Relaxed structures: Cs2LiScCl6

In Cs2LiScCl6, every Sc atom was replaced by Al or La. Each began in the structure of Cs2LiScCl6, and the atoms and the lattice relaxed within its symmetry.

Cs2LiScCl6 (Fm-3m), relaxed in HSE06 (VASP):
{"group": "Fm-3m", "cell": {"a": 10.341}, "sites": [["Cl", "24e", 0, 0, 0.2579], ["Cs", "8c", 0.25, 0.25, 0.25], ["Li", "4a", 0, 0, 0], ["Sc", "4b", 0, 0, 0.5]]}

Cs2LiScCl6 (Fm-3m), relaxed in LDA (GPAW):
{"group": "Fm-3m", "cell": {"a": 9.925}, "sites": [["Cl", "24e", 0, 0, 0.2534], ["Cs", "8c", 0.25, 0.25, 0.25], ["Li", "4a", 0, 0, 0], ["Sc", "4b", 0, 0, 0.5]]}

Cs2LiAlCl6 (Fm-3m), relaxed in PBEsol (VASP):
{"group": "Fm-3m", "cell": {"a": 9.973}, "sites": [["Al", "4b", 0, 0, 0.5], ["Cl", "24e", 0, 0, 0.265], ["Cs", "8c", 0.25, 0.25, 0.25], ["Li", "4a", 0, 0, 0]]}

Cs2LiAlCl6 (Fm-3m), relaxed in LDA (GPAW):
{"group": "Fm-3m", "cell": {"a": 9.766}, "sites": [["Al", "4b", 0, 0, 0.5], ["Cl", "24e", 0, 0, 0.2622], ["Cs", "8c", 0.25, 0.25, 0.25], ["Li", "4a", 0, 0, 0]]}

Cs2LiLaCl6 (Fm-3m), relaxed in HSE06 (VASP):
{"group": "Fm-3m", "cell": {"a": 10.785}, "sites": [["Cl", "24e", 0, 0, 0.2432], ["Cs", "8c", 0.25, 0.25, 0.25], ["La", "4b", 0, 0, 0.5], ["Li", "4a", 0, 0, 0]]}

Cs2LiLaCl6 (Fm-3m), relaxed in r2SCAN (VASP):
{"group": "Fm-3m", "cell": {"a": 10.703}, "sites": [["Cl", "24e", 0, 0, 0.2413], ["Cs", "8c", 0.25, 0.25, 0.25], ["La", "4b", 0, 0, 0.5], ["Li", "4a", 0, 0, 0]]}

Cs2LiLaCl6 (Fm-3m), relaxed in LDA (GPAW):
{"group": "Fm-3m", "cell": {"a": 10.361}, "sites": [["Cl", "24e", 0, 0, 0.2383], ["Cs", "8c", 0.25, 0.25, 0.25], ["La", "4b", 0, 0, 0.5], ["Li", "4a", 0, 0, 0]]}

Cs2LiAlCl6 (Fm-3m), held on the lattice of Cs2LiScCl6, relaxed in HSE06 (VASP):
{"group": "Fm-3m", "cell": {"a": 10.341}, "sites": [["Al", "4b", 0, 0, 0.5], ["Cl", "24e", 0, 0, 0.2715], ["Cs", "8c", 0.25, 0.25, 0.25], ["Li", "4a", 0, 0, 0]]}

Cs2LiAlCl6 (Fm-3m), held on the lattice of Cs2LiScCl6, relaxed in PBEsol (VASP):
{"group": "Fm-3m", "cell": {"a": 10.146}, "sites": [["Al", "4b", 0, 0, 0.5], ["Cl", "24e", 0, 0, 0.2678], ["Cs", "8c", 0.25, 0.25, 0.25], ["Li", "4a", 0, 0, 0]]}

Cs2LiAlCl6 (Fm-3m), held on the lattice of Cs2LiScCl6, relaxed in r2SCAN (VASP):
{"group": "Fm-3m", "cell": {"a": 10.272}, "sites": [["Al", "4b", 0, 0, 0.5], ["Cl", "24e", 0, 0, 0.2697], ["Cs", "8c", 0.25, 0.25, 0.25], ["Li", "4a", 0, 0, 0]]}

Cs2LiAlCl6 (Fm-3m), held on the lattice of Cs2LiScCl6, relaxed in LDA (GPAW):
{"group": "Fm-3m", "cell": {"a": 9.926}, "sites": [["Al", "4b", 0, 0, 0.5], ["Cl", "24e", 0, 0, 0.2648], ["Cs", "8c", 0.25, 0.25, 0.25], ["Li", "4a", 0, 0, 0]]}
